Hexagonal Ge3Sn3P8 from first principles

This crystal was derived from Ge3Si3N8 (P-6; itself made from Si3N4 by substitution) by replacing Si by Sn, then replacing N by P.

We optimised the atoms and lattice with plane-wave PBE in VASP, keeping the symmetry. For comparison we relaxed it with the machine-learned potential PET-MAD-S 1.6.

Computing times, on virtual CPUs of a shared server
Method | k-points | One run
PBE (VASP) | 4×4×9 | 3.5 min on 4 CPUs
PET-MAD-S 1.6 | n/a | under 1 s on 1 CPU
One run is the wall time to compute the 14-atom cell from scratch, at fixed geometry with those k-points, plus any analysis of its bands, orbitals and charges, which differs between methods.

An atom moved by 1.8 Å as the cell relaxed, so its bonds may not be those that it was built with. A machine-learned potential finds that this structure, once disturbed, distorts and gains at least 39 meV per atom. The formation energy's elemental references include orthorhombic P.

The crystal is hexagonal (P-6). Its primitive cell in extended XYZ format, in Å:
14
Lattice="5.344 -9.256 0 5.344 9.256 0 0 0 3.8325" pbc="T T T"
P 5.344 -3.085 1.916
P 5.344 3.085 0
P 6.762 6.271 1.916
P 3.375 -0.177 0
P 8.847 -2.834 0
P 1.876 2.72 1.916
P 3.81 -6.245 0
P 7.394 0.264 1.916
Sn 4.986 -0.603 1.916
Sn 3.373 -4.636 1.916
Sn 7.673 -4.017 1.916
Ge 3.236 2.177 0
Ge 5.611 5.365 0
Ge 7.184 1.714 0

Sn has 4 P at 2.51 to 2.56 Å; Ge has 4 P at 2.30 to 2.41 Å.

Property | PBE | PET-MAD-S 1.6
Formation energy (eV/atom) | 0.113 | 0.085
Volume per atom (Å³) | 27.08 | 26.45
Bulk modulus (GPa) | n/a | 38

It has no band gap in PBE.

At 0 K, PET-MAD-S 1.6 finds it unstable, with imaginary vibration at the zone centre (down to 121i cm⁻¹). In PBE it is unstable against its elements.